MnWPt10 (C2/m)

MnWPt10 was built from CrPt5 (Cmmm) by replacing Cr by W, then replacing 50% of the W by Mn in an ordered pattern.

The geometry is from r2SCAN (our DFT code, 500 eV cutoff) under symmetry constraints. Values from the hybrid HSE06 (our DFT code) and PBEsol (our DFT code) follow a separate relaxation.

Computing times, on virtual CPUs of a shared AMD EPYC server
Method | k-points | One run
r2SCAN (our DFT code) | 6×6×6 | 2.8 min on 2 CPUs
PBEsol (our DFT code) | 6×6×6 | 98 s on 2 CPUs
r2SCAN-L (VASP) | 6×6×6 | not given
r2SCAN (our DFT code, second run) | 6×6×6 | 75 s on 2 CPUs
HSE06 (our DFT code) | 6×6×6 | 1.7 min on 16 CPUs
HSEsol (our DFT code) | 6×6×6 | 93 s on 16 CPUs
PBEsol+DMFT (w2dynamics) | 6×6×6 | not given
One run is the wall time to compute the 12-atom cell from scratch, at fixed geometry with those k-points, plus any analysis of its bands, orbitals and charges, which differs between methods. DMFT's k-points and times are for primitive cells, which can have fewer atoms, and one run covers its bands and all the iterations of its loop.

r2SCAN tends to overstate a metal's moments. The formation energy's elemental references include antiferromagnetic fcc Mn. HSE06 tends to make a metal's bands too wide and its moments too large, so a GGA is often nearer to measurement. Bulk MnWPt10 was computed with parallel spins. At its relaxed geometry under PBEsol, the lower of two antiparallel starts ends about 50 meV per magnetic atom lower, so the moment, gap and stability given are not the ground state's.

Property | Method and value
Formation energy (eV/atom) | r2SCAN gives −0.299, PBEsol gives −0.230
Spin moment per atom (μB) | r2SCAN gives 0.43, HSE06 gives 0.54, PBEsol gives 0.37
Volume per atom (Å³) | r2SCAN gives 15.20, PBEsol gives 14.90
Bulk modulus (GPa) | PBEsol gives 277

It has no band gap in r2SCAN, and the states at the Fermi level are mainly Pt d. It has none in HSE06 or HSEsol either. Dynamical mean-field theory (PBEsol+DMFT in w2dynamics; U = 6 eV and J = 0.76 eV on Mn d) describes the paramagnet at 600 K. Such results depend on U and J. The paramagnet is a metal whose carriers scatter off the localised d electrons of Mn, so no mass enhancement is given. It has unscreened d moments of up to 3.9 μB.

At 0 K, r2SCAN finds no imaginary vibration at the zone centre.

The crystal is monoclinic (C2/m). Its primitive cell in extended XYZ format, in Å:
12
Lattice="3.9165 0.0021 3.9657 -3.9165 -0.0021 3.9657 1.9551 -5.8721 0" pbc="T T T"
Mn 0 0 0
W 0 0 3.966
Pt 1.958 0.001 1.983
Pt -1.958 -0.001 1.983
Pt -1.946 -1.897 3.966
Pt 1.946 -1.851 3.966
Pt 0.01 -4.021 3.966
Pt 3.901 -3.975 3.966
Pt 1.958 -3.935 2.005
Pt 1.958 -3.935 5.926
Pt -0.003 -1.937 5.926
Pt -0.003 -1.937 2.005